Relaxed structures: Si

A uniaxial stress strained pure Si along [100]. Positive strain is tensile. The atoms and the rest of the lattice relaxed, so that the only stress is the imposed one.

Si (C2/m), +1.2% uniaxial strain along [100], relaxed in PBEsol (VASP):
{"group": "C2/m", "cell": {"a": 13.965, "b": 3.839, "c": 6.304, "beta": 96.91}, "sites": [["Si", "4i", 0.0561, 0, 0.8749], ["Si", "4i", 0.0597, 0.5, 0.6529], ["Si", "4i", 0.2128, 0, 0.0572], ["Si", "4i", 0.2264, 0.5, 0.5848]]}

Si (C2/m), +1.2% uniaxial strain along [100], relaxed in PBE (GPAW):
{"group": "C2/m", "cell": {"a": 14.088, "b": 3.869, "c": 6.348, "beta": 97.0}, "sites": [["Si", "4i", 0.0564, 0, 0.8756], ["Si", "4i", 0.0598, 0.5, 0.6532], ["Si", "4i", 0.2132, 0, 0.0572], ["Si", "4i", 0.2264, 0.5, 0.5848]]}

Si (C2/m), +2.4% uniaxial strain along [100], relaxed in PBEsol (VASP):
{"group": "C2/m", "cell": {"a": 14.131, "b": 3.833, "c": 6.284, "beta": 97.1}, "sites": [["Si", "4i", 0.0568, 0, 0.8766], ["Si", "4i", 0.0603, 0.5, 0.6524], ["Si", "4i", 0.2131, 0, 0.0574], ["Si", "4i", 0.2258, 0.5, 0.584]]}

Si (C2/m), +2.4% uniaxial strain along [100], relaxed in PBE (GPAW):
{"group": "C2/m", "cell": {"a": 14.255, "b": 3.864, "c": 6.33, "beta": 97.18}, "sites": [["Si", "4i", 0.0571, 0, 0.8772], ["Si", "4i", 0.0604, 0.5, 0.6527], ["Si", "4i", 0.2134, 0, 0.0574], ["Si", "4i", 0.2259, 0.5, 0.584]]}

Si (C2/m), +3.6% uniaxial strain along [100], relaxed in PBEsol (VASP):
{"group": "C2/m", "cell": {"a": 14.297, "b": 3.828, "c": 6.265, "beta": 97.27}, "sites": [["Si", "4i", 0.0575, 0, 0.8782], ["Si", "4i", 0.0609, 0.5, 0.6519], ["Si", "4i", 0.2133, 0, 0.0576], ["Si", "4i", 0.2252, 0.5, 0.5832]]}

Si (C2/m), +3.6% uniaxial strain along [100], relaxed in PBE (GPAW):
{"group": "C2/m", "cell": {"a": 14.422, "b": 3.859, "c": 6.312, "beta": 97.35}, "sites": [["Si", "4i", 0.0577, 0, 0.8787], ["Si", "4i", 0.061, 0.5, 0.6523], ["Si", "4i", 0.2136, 0, 0.0576], ["Si", "4i", 0.2253, 0.5, 0.5833]]}

Si (C2/m), +3.6% uniaxial strain along [100], relaxed in r2SCAN (GPAW):
{"group": "C2/m", "cell": {"a": 14.351, "b": 3.838, "c": 6.285, "beta": 97.3}, "sites": [["Si", "4i", 0.0577, 0, 0.8788], ["Si", "4i", 0.0608, 0.5, 0.6521], ["Si", "4i", 0.2136, 0, 0.058], ["Si", "4i", 0.2254, 0.5, 0.5832]]}

Si (C2/m), +3.6% uniaxial strain along [100], other dimensions held, relaxed in PBEsol (VASP):
{"group": "C2/m", "cell": {"a": 14.297, "b": 3.846, "c": 6.328, "beta": 96.97}, "sites": [["Si", "4i", 0.0575, 0, 0.8779], ["Si", "4i", 0.0607, 0.5, 0.6524], ["Si", "4i", 0.2133, 0, 0.0577], ["Si", "4i", 0.2258, 0.5, 0.5844]]}

Si (C2/m), +3.6% uniaxial strain along [100], other dimensions held, relaxed in PBE (GPAW):
{"group": "C2/m", "cell": {"a": 14.422, "b": 3.875, "c": 6.37, "beta": 97.07}, "sites": [["Si", "4i", 0.0577, 0, 0.8784], ["Si", "4i", 0.0608, 0.5, 0.6528], ["Si", "4i", 0.2136, 0, 0.0577], ["Si", "4i", 0.2259, 0.5, 0.5844]]}
